Crystal record: Sc3Zn2Ga (P4/mmm)

The starting structure is a calculated one from the Alexandria database (agm003434279).

Method
We optimised the atoms and lattice with plane-wave r2SCAN in our DFT code, keeping the symmetry. We then ran the hybrid HSE06 (our DFT code) on the result. For comparison we relaxed it with PBEsol (our DFT code) and the machine-learned potential SevenNet-l3i5.

Computing times, on virtual CPUs of a shared AMD EPYC server
Method | k-points | One run
r2SCAN (our DFT code) | 11×11×4 | 37 s on 1 CPU
r2SCAN (VASP) | 11×11×4 | not given
PBEsol (our DFT code) | 11×11×4 | 21 s on 1 CPU
r2SCAN+SOC (our DFT code) | 11×11×4 | 94 s on 1 CPU
HSE06 (our DFT code) | 10×10×4 | 49 s on 6 CPUs
HSEsol (our DFT code) | 10×10×4 | 56 s on 6 CPUs
SevenNet-l3i5 | n/a | under 1 s on 1 CPU
One run is the wall time to compute the 6-atom cell from scratch, at fixed geometry with those k-points, plus any analysis of its bands, orbitals and charges, which differs between methods.

HSE06 tends to make a metal's bands too wide and its moments too large, so a GGA is often nearer to measurement. The density of states is a broadened average over interpolated bands, and can be 20% or more from the value at the Fermi level itself.

Structure
The crystal is tetragonal (P4/mmm). Its primitive cell in extended XYZ format, in Å:
6
Lattice="3.3349 0 0 0 3.3349 0 0 0 9.9818" pbc="T T T"
Sc 0 0 0
Sc 0 0 3.311
Sc 0 0 6.671
Zn 1.667 1.667 1.633
Zn 1.667 1.667 8.349
Ga 1.667 1.667 4.991

Properties
Property | r2SCAN | HSE06 | PBEsol | SevenNet-l3i5
Formation energy (eV/atom) | −0.513 | n/a | −0.481 | −0.476
Volume per atom (Å³) | 18.50 | n/a | 18.01 | 18.76
Bulk modulus (GPa) | n/a | n/a | 85 | 72
Density of states at E_F (states/eV per atom) | 0.70 | 0.51 | 0.82 | n/a
Shear modulus (GPa) | n/a | n/a | 47 | 24
Debye temperature from elasticity (K) | n/a | n/a | 382 | 276
Highest phonon at Γ (cm⁻¹) | n/a | n/a | 223 | 181

It has no band gap in r2SCAN, and the states at the Fermi level are mainly Sc d. It has none in HSE06 or HSEsol either.

Stability
At 0 K, PBEsol finds no imaginary vibration at the zone centre.